Relaxed structures: Zr2Sn3Se10

In Zr2Sn3Se10, a fraction x of the Zr atoms was replaced by Ti. Every composition used one cell of 15 atoms with 2 of these sites, and the atoms and the lattice relaxed.

Zr2Sn3Se10 (C2/m), relaxed in r2SCAN+D3(BJ) (VASP):
{"group": "C2/m", "cell": {"a": 14.249, "b": 3.803, "c": 14.556, "beta": 93.97}, "sites": [["Se", "4i", 0.0335, 0.5, 0.1828], ["Se", "4i", 0.0662, 0, 0.6183], ["Se", "4i", 0.1327, 0, 0.9836], ["Se", "4i", 0.1687, 0.5, 0.4174], ["Se", "4i", 0.2302, 0.5, 0.7808], ["Sn", "2d", 0, 0.5, 0.5], ["Sn", "4i", 0.2016, 0.5, 0.1008], ["Zr", "4i", 0.1027, 0, 0.3003]]}

ZrTiSn3Se10 (Cm), relaxed in PBE+D3(BJ) (VASP):
{"group": "Cm", "cell": {"a": 13.608, "b": 3.741, "c": 14.498, "beta": 96.32}, "sites": [["Se", "2a", 0.0289, 0.5, 0.1884], ["Se", "2a", 0.0744, 0, 0.6242], ["Se", "2a", 0.1249, 0, 0.9799], ["Se", "2a", 0.1724, 0.5, 0.4098], ["Se", "2a", 0.2273, 0.5, 0.7775], ["Se", "2a", 0.2661, 0, 0.2302], ["Se", "2a", 0.3236, 0, 0.5764], ["Se", "2a", 0.3758, 0.5, 0.0257], ["Se", "2a", 0.4329, 0.5, 0.3701], ["Se", "2a", 0.4733, 0, 0.8181], ["Sn", "2a", 0.0026, 0.5, 0.4984], ["Sn", "2a", 0.1991, 0.5, 0.1023], ["Sn", "2a", 0.3012, 0, 0.9018], ["Ti", "2a", 0.0986, 0, 0.3012], ["Zr", "2a", 0.3989, 0.5, 0.696]]}

Ti2Sn3Se10 (C2/m), relaxed in PBE+D3(BJ) (VASP):
{"group": "C2/m", "cell": {"a": 13.354, "b": 3.69, "c": 14.484, "beta": 96.13}, "sites": [["Se", "4i", 0.0276, 0.5, 0.1904], ["Se", "4i", 0.0696, 0, 0.6297], ["Se", "4i", 0.1222, 0, 0.9749], ["Se", "4i", 0.1758, 0.5, 0.414], ["Se", "4i", 0.2325, 0.5, 0.7719], ["Sn", "2d", 0, 0.5, 0.5], ["Sn", "4i", 0.1965, 0.5, 0.1], ["Ti", "4i", 0.1006, 0, 0.3046]]}
